Relaxed structures: In4GeS3

In In4GeS3, every Ge atom was replaced by Sn or Pb. Each began in the structure of In4GeS3, and the atoms and the lattice relaxed within its symmetry.

In4GeS3 (I4/mmm), relaxed in N12 (VASP):
{"group": "I4/mmm", "cell": {"a": 5.584, "c": 11.12}, "sites": [["Ge", "2a", 0, 0, 0], ["In", "4c", 0, 0.5, 0], ["In", "4e", 0, 0, 0.2483], ["S", "2b", 0, 0, 0.5], ["S", "4d", 0, 0.5, 0.25]]}

In4GeS3 (I4/mmm), relaxed in r2SCAN+SOC (our DFT code):
{"group": "I4/mmm", "cell": {"a": 5.617, "c": 11.21}, "sites": [["Ge", "2a", 0, 0, 0], ["In", "4c", 0, 0.5, 0], ["In", "4e", 0, 0, 0.2474], ["S", "2b", 0, 0, 0.5], ["S", "4d", 0, 0.5, 0.25]]}

In4SnS3 (I4/mmm), unstable to distortion according to a learned potential, relaxed in PBEsol (our DFT code):
{"group": "I4/mmm", "cell": {"a": 5.723, "c": 11.221}, "sites": [["In", "4c", 0, 0.5, 0], ["In", "4e", 0, 0, 0.2589], ["S", "2b", 0, 0, 0.5], ["S", "4d", 0, 0.5, 0.25], ["Sn", "2a", 0, 0, 0]]}

In4SnS3 (I4/mmm), unstable to distortion according to a learned potential, relaxed in N12 (VASP):
{"group": "I4/mmm", "cell": {"a": 5.75, "c": 11.2}, "sites": [["In", "4c", 0, 0.5, 0], ["In", "4e", 0, 0, 0.2596], ["S", "2b", 0, 0, 0.5], ["S", "4d", 0, 0.5, 0.25], ["Sn", "2a", 0, 0, 0]]}

In4SnS3 (I4/mmm), unstable to distortion according to a learned potential, relaxed in HSE06 (our DFT code):
{"group": "I4/mmm", "cell": {"a": 5.777, "c": 11.264}, "sites": [["In", "4c", 0, 0.5, 0], ["In", "4e", 0, 0, 0.2587], ["S", "2b", 0, 0, 0.5], ["S", "4d", 0, 0.5, 0.25], ["Sn", "2a", 0, 0, 0]]}

In4PbS3 (I4/mmm), unstable to distortion according to a learned potential, relaxed in PBEsol (our DFT code):
{"group": "I4/mmm", "cell": {"a": 5.781, "c": 11.285}, "sites": [["In", "4c", 0, 0.5, 0], ["In", "4e", 0, 0, 0.2621], ["Pb", "2a", 0, 0, 0], ["S", "2b", 0, 0, 0.5], ["S", "4d", 0, 0.5, 0.25]]}

In4PbS3 (I4/mmm), unstable to distortion according to a learned potential, relaxed in N12 (VASP):
{"group": "I4/mmm", "cell": {"a": 5.833, "c": 11.274}, "sites": [["In", "4c", 0, 0.5, 0], ["In", "4e", 0, 0, 0.2636], ["Pb", "2a", 0, 0, 0], ["S", "2b", 0, 0, 0.5], ["S", "4d", 0, 0.5, 0.25]]}

In4PbS3 (I4/mmm), unstable to distortion according to a learned potential, relaxed in r2SCAN+SOC (our DFT code):
{"group": "I4/mmm", "cell": {"a": 5.827, "c": 11.362}, "sites": [["In", "4c", 0, 0.5, 0], ["In", "4e", 0, 0, 0.2614], ["Pb", "2a", 0, 0, 0], ["S", "2b", 0, 0, 0.5], ["S", "4d", 0, 0.5, 0.25]]}

In4PbS3 (I4/mmm), unstable to distortion according to a learned potential, relaxed in HSE06 (our DFT code):
{"group": "I4/mmm", "cell": {"a": 5.835, "c": 11.329}, "sites": [["In", "4c", 0, 0.5, 0], ["In", "4e", 0, 0, 0.2619], ["Pb", "2a", 0, 0, 0], ["S", "2b", 0, 0, 0.5], ["S", "4d", 0, 0.5, 0.25]]}

In4SnS3 (I4/mmm), held on the lattice of In4GeS3, relaxed in r2SCAN (our DFT code):
{"group": "I4/mmm", "cell": {"a": 5.621, "c": 11.207}, "sites": [["In", "4c", 0, 0.5, 0], ["In", "4e", 0, 0, 0.2576], ["S", "2b", 0, 0, 0.5], ["S", "4d", 0, 0.5, 0.25], ["Sn", "2a", 0, 0, 0]]}

In4SnS3 (I4/mmm), held on the lattice of In4GeS3, relaxed in PBEsol (our DFT code):
{"group": "I4/mmm", "cell": {"a": 5.579, "c": 11.121}, "sites": [["In", "4c", 0, 0.5, 0], ["In", "4e", 0, 0, 0.2583], ["S", "2b", 0, 0, 0.5], ["S", "4d", 0, 0.5, 0.25], ["Sn", "2a", 0, 0, 0]]}

In4SnS3 (I4/mmm), held on the lattice of In4GeS3, relaxed in N12 (VASP):
{"group": "I4/mmm", "cell": {"a": 5.584, "c": 11.121}, "sites": [["In", "4c", 0, 0.5, 0], ["In", "4e", 0, 0, 0.2586], ["S", "2b", 0, 0, 0.5], ["S", "4d", 0, 0.5, 0.25], ["Sn", "2a", 0, 0, 0]]}

In4SnS3 (I4/mmm), held on the lattice of In4GeS3, relaxed in HSE06 (our DFT code):
{"group": "I4/mmm", "cell": {"a": 5.629, "c": 11.157}, "sites": [["In", "4c", 0, 0.5, 0], ["In", "4e", 0, 0, 0.258], ["S", "2b", 0, 0, 0.5], ["S", "4d", 0, 0.5, 0.25], ["Sn", "2a", 0, 0, 0]]}
